Relaxed structures: WMoN2

In WMoN2, every W atom was replaced by Nb or Ta. Each began in the structure of WMoN2, and the atoms and the lattice relaxed within its symmetry.

NbMoN2 (P63/mmc), held on the lattice of WMoN2, relaxed in PBE (GPAW):
{"group": "P6_3/mmc", "cell": {"a": 2.852, "c": 11.518}, "sites": [["Mo", "2b", 0, 0, 0.25], ["N", "4f", "1/3", "2/3", 0.132], ["Nb", "2a", 0, 0, 0]]}
